Relaxed structures: ZnSiO3

In ZnSiO3, one Si atom in 8 was replaced by Al or Ga. All runs used one cell of 40 atoms, in which the atoms and the lattice relaxed.

ZnSiO3 (R32), relaxed in PBEsol (Quantum ESPRESSO):
{"group": "R32", "cell": {"a": 4.91, "c": 12.754}, "sites": [["O", "9d", 0, 0.641, 0], ["O", "9e", 0, 0.2691, 0.5], ["Si", "6c", 0, 0, 0.3991], ["Zn", "6c", 0, 0, 0.1123]]}

Ga substituting for Si in ZnSiO3 (R32), 1 in 8, spin-polarized, relaxed in PBEsol (Quantum ESPRESSO):
{"group": "R3", "cell": {"a": 9.856, "c": 12.861}, "sites": [["Ga", "3a", 0, 0, 0.6106], ["O", "9b", 0.0045, 0.1778, 0.0016], ["O", "9b", 0.0058, 0.8635, 0.4921], ["O", "9b", 0.0083, 0.1833, 0.6702], ["O", "9b", 0.0181, 0.672, 0.6637], ["O", "9b", 0.0342, 0.836, 0.8318], ["O", "9b", 0.0351, 0.3373, 0.8364], ["O", "9b", 0.1633, 0.696, 0.8329], ["O", "9b", 0.1677, 0.0177, 0.3316], ["Si", "3a", 0, 0, 0.4003], ["Si", "9b", 0.0001, 0.5015, 0.6013], ["Si", "9b", 0.1672, 0.339, 0.733], ["Zn", "3a", 0, 0, 0.1184], ["Zn", "3a", 0, 0, 0.8927], ["Zn", "9b", 0.1663, 0.3386, 0.4438], ["Zn", "9b", 0.1688, 0.829, 0.221]]}
